Relaxed structures: Sc2Pd3Al

Films of Sc2Pd3Al with (10-10) faces were cut to different thicknesses. Each has the bulk's composition, and bare surfaces. Indices refer to the conventional cell of the ordered crystal (P-3m1). On the cubic axes of the simpler crystal in which Al and Sc aren't told apart, (10-10) is of the type {211}. The in-plane lattice was held at the bulk's, and all atoms relaxed.

Sc2Pd3Al (P-3m1), relaxed in PBEsol:
{"group": "P-3m1", "cell": {"a": 4.514, "c": 11.057}, "sites": [["Al", "2d", "1/3", "2/3", 0.6646], ["Pd", "2c", 0, 0, 0.2556], ["Pd", "2d", "1/3", "2/3", 0.4218], ["Pd", "2d", "1/3", "2/3", 0.9095], ["Sc", "1a", 0, 0, 0], ["Sc", "1b", 0, 0, 0.5], ["Sc", "2d", "1/3", "2/3", 0.1756]]}

Sc2Pd3Al (P-3m1), relaxed in r2SCAN+D3(BJ):
{"group": "P-3m1", "cell": {"a": 4.516, "c": 11.066}, "sites": [["Al", "2d", "1/3", "2/3", 0.6647], ["Pd", "2c", 0, 0, 0.256], ["Pd", "2d", "1/3", "2/3", 0.4222], ["Pd", "2d", "1/3", "2/3", 0.9094], ["Sc", "1a", 0, 0, 0], ["Sc", "1b", 0, 0, 0.5], ["Sc", "2d", "1/3", "2/3", 0.1764]]}

The (10-10) surface of Sc2Pd3Al (P-3m1), 3.9 Å film, relaxed in r2SCAN:
12
Lattice="4.5458 0 0 0 11.131 0 0 0 15.6063" pbc="T T F"
Sc 0 1.968 6.374
Pd 0 4.778 6.557
Al 0 7.432 6.81
Pd 0 10.001 6.85
Pd 2.273 2.803 7.694
Sc 2.273 0 7.803
Sc 2.273 5.566 7.803
Pd 2.273 8.328 7.913
Pd 0 1.13 8.757
Al 0 3.699 8.796
Pd 0 6.353 9.049
Sc 0 9.164 9.232

The (10-10) surface of Sc2Pd3Al (P-3m1), 3.9 Å film, relaxed in PBEsol:
12
Lattice="4.5138 0 0 0 11.0575 0 0 0 15.6063" pbc="T T F"
Sc 0 1.95 6.377
Pd 0 4.731 6.572
Al 0 7.383 6.794
Pd 0 9.936 6.862
Pd 2.257 2.783 7.684
Sc 2.257 0 7.803
Sc 2.257 5.529 7.803
Pd 2.257 8.274 7.922
Pd 0 1.122 8.745
Al 0 3.675 8.812
Pd 0 6.326 9.034
Sc 0 9.107 9.23

The (10-10) surface of Sc2Pd3Al (P-3m1), 3.9 Å film, relaxed in r2SCAN+D3(BJ):
12
Lattice="4.5165 0 0 0 11.0665 0 0 0 15.6063" pbc="T T F"
Sc 0 1.942 6.366
Pd 0 4.744 6.549
Al 0 7.385 6.805
Pd 0 9.945 6.839
Pd 2.258 2.787 7.682
Sc 2.258 0 7.803
Sc 2.258 5.533 7.803
Pd 2.258 8.279 7.924
Pd 0 1.121 8.767
Al 0 3.681 8.801
Pd 0 6.322 9.058
Sc 0 9.125 9.241

The (10-10) surface of Sc2Pd3Al (P-3m1), 7.8 Å film, relaxed in r2SCAN:
24
Lattice="4.5458 0 0 0 11.131 0 0 0 19.5158" pbc="T T F"
Sc 0 2.027 6.469
Pd 0 4.769 6.775
Al 0 7.437 6.816
Pd 0 10.037 6.758
Sc 2.273 11.059 7.644
Pd 2.273 2.769 7.701
Sc 2.273 5.604 7.685
Pd 2.273 8.249 7.935
Pd 0 0.95 9.019
Al 0 3.729 9.099
Sc 0 9.243 9.248
Pd 0 6.469 9.303
Pd 2.273 4.662 10.213
Sc 2.273 1.888 10.268
Al 2.273 7.402 10.416
Pd 2.273 10.181 10.497
Pd 0 2.882 11.581
Sc 0 5.527 11.83
Pd 0 8.362 11.815
Sc 0 0.072 11.871
Al 2.273 3.694 12.7
Pd 2.273 6.362 12.74
Pd 2.273 1.094 12.757
Sc 2.273 9.104 13.047

The (10-10) surface of Sc2Pd3Al (P-3m1), 7.8 Å film, relaxed in PBEsol:
24
Lattice="4.5138 0 0 0 11.0575 0 0 0 19.5158" pbc="T T F"
Sc 0 2.003 6.489
Pd 0 4.72 6.801
Al 0 7.388 6.817
Pd 0 9.981 6.781
Pd 2.257 2.766 7.725
Sc 2.257 5.577 7.699
Sc 2.257 10.999 7.666
Pd 2.257 8.219 7.936
Pd 0 0.946 9.023
Al 0 3.698 9.114
Sc 0 9.185 9.243
Pd 0 6.415 9.294
Pd 2.257 4.643 10.221
Sc 2.257 1.872 10.273
Al 2.257 7.36 10.402
Pd 2.257 10.111 10.493
Pd 0 2.838 11.58
Sc 0 5.481 11.817
Pd 0 8.291 11.791
Sc 0 0.059 11.85
Pd 2.257 1.077 12.735
Al 2.257 3.67 12.699
Pd 2.257 6.338 12.715
Sc 2.257 9.055 13.027

The (10-10) surface of Sc2Pd3Al (P-3m1), 7.8 Å film, relaxed in r2SCAN+D3(BJ):
24
Lattice="4.5165 0 0 0 11.0665 0 0 0 19.5158" pbc="T T F"
Sc 0 2.001 6.457
Pd 0 4.732 6.765
Al 0 7.386 6.8
Pd 0 9.978 6.75
Sc 2.258 10.996 7.646
Pd 2.258 2.748 7.71
Sc 2.258 5.565 7.689
Pd 2.258 8.199 7.933
Pd 0 0.946 9.028
Al 0 3.703 9.096
Sc 0 9.187 9.239
Pd 0 6.427 9.299
Pd 2.258 4.639 10.217
Sc 2.258 1.879 10.277
Al 2.258 7.364 10.42
Pd 2.258 10.12 10.488
Pd 0 2.868 11.583
Sc 0 5.502 11.826
Pd 0 8.319 11.805
Sc 0 0.07 11.87
Al 2.258 3.681 12.715
Pd 2.258 1.089 12.766
Pd 2.258 6.334 12.751
Sc 2.258 9.066 13.058

The (10-10) surface of Sc2Pd3Al (P-3m1), 11.7 Å film, relaxed in r2SCAN:
36
Lattice="4.5458 0 0 0 11.131 0 0 0 23.4253" pbc="T T F"
Sc 0 2.034 6.479
Pd 0 4.766 6.746
Al 0 7.435 6.746
Pd 0 10.052 6.693
Sc 2.273 11.073 7.644
Sc 2.273 5.579 7.702
Pd 2.273 2.766 7.776
Pd 2.273 8.237 7.909
Pd 0 1.033 9.022
Al 0 3.74 9.104
Sc 0 9.238 9.148
Pd 0 6.489 9.204
Pd 2.273 4.731 10.322
Sc 2.273 1.958 10.365
Al 2.273 7.432 10.417
Pd 2.273 10.23 10.406
Sc 0 0 11.713
Pd 0 2.846 11.662
Sc 0 5.566 11.713
Pd 0 8.285 11.763
Pd 2.273 0.901 13.02
Al 2.273 3.699 13.008
Pd 2.273 6.4 13.103
Sc 2.273 9.173 13.06
Pd 0 4.642 14.221
Sc 0 1.893 14.277
Al 0 7.391 14.322
Pd 0 10.098 14.403
Pd 2.273 2.894 15.516
Pd 2.273 8.365 15.65
Sc 2.273 5.552 15.723
Sc 2.273 0.058 15.781
Pd 0 1.079 16.732
Al 0 3.696 16.679
Pd 0 6.365 16.679
Sc 0 9.097 16.946

The (10-10) surface of Sc2Pd3Al (P-3m1), 11.7 Å film, relaxed in PBEsol:
36
Lattice="4.5138 0 0 0 11.0575 0 0 0 23.4253" pbc="T T F"
Sc 0 2.01 6.507
Pd 0 9.99 6.736
Pd 0 4.718 6.786
Al 0 7.385 6.77
Sc 2.257 5.549 7.731
Sc 2.257 11.005 7.675
Pd 2.257 2.755 7.806
Pd 2.257 8.201 7.939
Pd 0 1.024 9.036
Al 0 3.714 9.127
Pd 0 6.446 9.222
Sc 0 9.183 9.171
Pd 2.257 4.691 10.343
Sc 2.257 1.933 10.375
Al 2.257 7.381 10.435
Pd 2.257 10.168 10.415
Sc 0 0 11.713
Pd 0 2.826 11.656
Sc 0 5.529 11.713
Pd 0 8.232 11.769
Pd 2.257 0.89 13.011
Al 2.257 3.676 12.99
Pd 2.257 6.367 13.082
Sc 2.257 9.125 13.051
Pd 0 4.612 14.203
Sc 0 1.874 14.255
Al 0 7.343 14.298
Pd 0 10.033 14.389
Pd 2.257 2.857 15.487
Pd 2.257 8.303 15.619
Sc 2.257 5.508 15.694
Sc 2.257 0.052 15.75
Pd 0 6.339 16.639
Pd 0 1.068 16.69
Al 0 3.672 16.655
Sc 0 9.048 16.918

The (10-10) surface of Sc2Pd3Al (P-3m1), 11.7 Å film, relaxed in r2SCAN+D3(BJ):
36
Lattice="4.5165 0 0 0 11.0665 0 0 0 23.4253" pbc="T T F"
Sc 0 2.013 6.479
Al 0 7.387 6.747
Pd 0 9.996 6.699
Pd 0 4.732 6.75
Sc 2.258 5.544 7.714
Sc 2.258 11.011 7.655
Pd 2.258 2.75 7.792
Pd 2.258 8.191 7.923
Pd 0 1.024 9.038
Al 0 3.716 9.111
Pd 0 6.449 9.214
Sc 0 9.185 9.155
Pd 2.258 4.701 10.334
Sc 2.258 1.944 10.372
Al 2.258 7.389 10.427
Pd 2.258 10.168 10.413
Sc 0 0 11.713
Pd 0 2.829 11.666
Sc 0 5.533 11.713
Pd 0 8.237 11.759
Pd 2.258 0.899 13.012
Al 2.258 3.678 12.998
Pd 2.258 6.366 13.091
Sc 2.258 9.122 13.053
Pd 0 4.618 14.211
Sc 0 1.881 14.27
Al 0 7.35 14.314
Pd 0 10.042 14.388
Pd 2.258 2.876 15.502
Pd 2.258 8.316 15.633
Sc 2.258 5.522 15.712
Sc 2.258 0.056 15.77
Pd 0 1.071 16.727
Al 0 3.679 16.679
Pd 0 6.334 16.675
Sc 0 9.053 16.947
